Relaxed structures: HfGe2SiO8

Biaxial strain was applied to HfGe2SiO8 in the (0001) plane. Positive strain is tensile. Indices refer to the conventional cell of the ordered crystal (P3). The atoms and the rest of the lattice relaxed, so that the only stress is the imposed one.

HfGe2SiO8 (P3), -1.2% biaxial strain in the (0001) plane, relaxed in PBE (VASP):
{"group": "P3", "cell": {"a": 5.338, "c": 9.492}, "sites": [["Ge", "1a", 0, 0, 0.5693], ["Ge", "1c", "2/3", "1/3", 0.4495], ["Hf", "1c", "2/3", "1/3", 0.0606], ["O", "1a", 0, 0, 0.7521], ["O", "1c", "2/3", "1/3", 0.2657], ["O", "3d", 0.3026, 0.0369, 0.9834], ["O", "3d", 0.3333, 0.2887, 0.51], ["Si", "1a", 0, 0, 0.9224]]}

HfGe2SiO8 (P3), +1.2% biaxial strain in the (0001) plane, relaxed in PBE (VASP):
{"group": "P3", "cell": {"a": 5.467, "c": 9.424}, "sites": [["Ge", "1a", 0, 0, 0.5677], ["Ge", "1c", "2/3", "1/3", 0.4508], ["Hf", "1c", "2/3", "1/3", 0.0594], ["O", "1a", 0, 0, 0.7517], ["O", "1c", "2/3", "1/3", 0.2657], ["O", "3d", 0.3034, 0.0559, 0.9839], ["O", "3d", 0.3333, 0.2728, 0.5098], ["Si", "1a", 0, 0, 0.9235]]}

HfGe2SiO8 (P3), +2.4% biaxial strain in the (0001) plane, relaxed in PBE (VASP):
{"group": "P3", "cell": {"a": 5.532, "c": 9.393}, "sites": [["Ge", "1a", 0, 0, 0.5669], ["Ge", "1c", "2/3", "1/3", 0.4515], ["Hf", "1c", "2/3", "1/3", 0.0589], ["O", "1a", 0, 0, 0.7516], ["O", "1c", "2/3", "1/3", 0.2657], ["O", "3d", 0.3039, 0.0669, 0.9841], ["O", "3d", 0.3332, 0.2645, 0.5098], ["Si", "1a", 0, 0, 0.9239]]}

HfGe2SiO8 (P3), +2.4% biaxial strain in the (0001) plane, other dimensions held, relaxed in PBE (VASP):
{"group": "P3", "cell": {"a": 5.532, "c": 9.458}, "sites": [["Ge", "1a", 0, 0, 0.5677], ["Ge", "1c", "2/3", "1/3", 0.4511], ["Hf", "1c", "2/3", "1/3", 0.0599], ["O", "1a", 0, 0, 0.7516], ["O", "1c", "2/3", "1/3", 0.2662], ["O", "3d", 0.3046, 0.0705, 0.9835], ["O", "3d", 0.3332, 0.2633, 0.51], ["Si", "1a", 0, 0, 0.923]]}
